Relaxed structures: AgCuIn

In AgCuIn, every In atom was replaced by Al or Ga. Each began in the structure of AgCuIn, and the atoms and the lattice relaxed within its symmetry.

AgCuAl (R3m), held on the lattice of AgCuIn, relaxed in PBE (VASP):
{"group": "R3m", "cell": {"a": 3.091, "c": 19.774}, "sites": [["Ag", "3a", 0, 0, 0.9998], ["Al", "3a", 0, 0, 0.7844], ["Cu", "3a", 0, 0, 0.2158]]}
